Relaxed structures: TlInSe2

In TlInSe2, every Tl atom was replaced by Na or K. Each began in the structure of TlInSe2, and the atoms and the lattice relaxed within its symmetry.

TlInSe2 (I4/mcm), relaxed in PBEsol (VASP):
{"group": "I4/mcm", "cell": {"a": 7.987, "c": 6.814}, "sites": [["In", "4b", 0, 0.5, 0.25], ["Se", "8h", 0.1764, 0.3236, 0], ["Tl", "4a", 0, 0, 0.25]]}

NaInSe2 (I4/mcm), unstable to distortion according to a learned potential, relaxed in PBEsol (VASP):
{"group": "I4/mcm", "cell": {"a": 7.637, "c": 6.764}, "sites": [["In", "4b", 0, 0.5, 0.25], ["Na", "4a", 0, 0, 0.25], ["Se", "8h", 0.1849, 0.3151, 0]]}

NaInSe2 (I4/mcm), unstable to distortion according to a learned potential, relaxed in LDA (GPAW):
{"group": "I4/mcm", "cell": {"a": 7.509, "c": 6.674}, "sites": [["In", "4b", 0, 0.5, 0.25], ["Na", "4a", 0, 0, 0.25], ["Se", "8h", 0.1866, 0.3134, 0]]}

KInSe2 (I4/mcm), relaxed in LDA (GPAW):
{"group": "I4/mcm", "cell": {"a": 7.839, "c": 6.789}, "sites": [["In", "4b", 0, 0.5, 0.25], ["K", "4a", 0, 0, 0.25], ["Se", "8h", 0.1769, 0.3231, 0]]}

KInSe2 (I4/mcm), held on the lattice of TlInSe2, relaxed in PBEsol (VASP):
{"group": "I4/mcm", "cell": {"a": 7.987, "c": 6.814}, "sites": [["In", "4b", 0, 0.5, 0.25], ["K", "4a", 0, 0, 0.25], ["Se", "8h", 0.1756, 0.3244, 0]]}

KInSe2 (I4/mcm), held on the lattice of TlInSe2, relaxed in LDA (GPAW):
{"group": "I4/mcm", "cell": {"a": 7.852, "c": 6.715}, "sites": [["In", "4b", 0, 0.5, 0.25], ["K", "4a", 0, 0, 0.25], ["Se", "8h", 0.1776, 0.3224, 0]]}
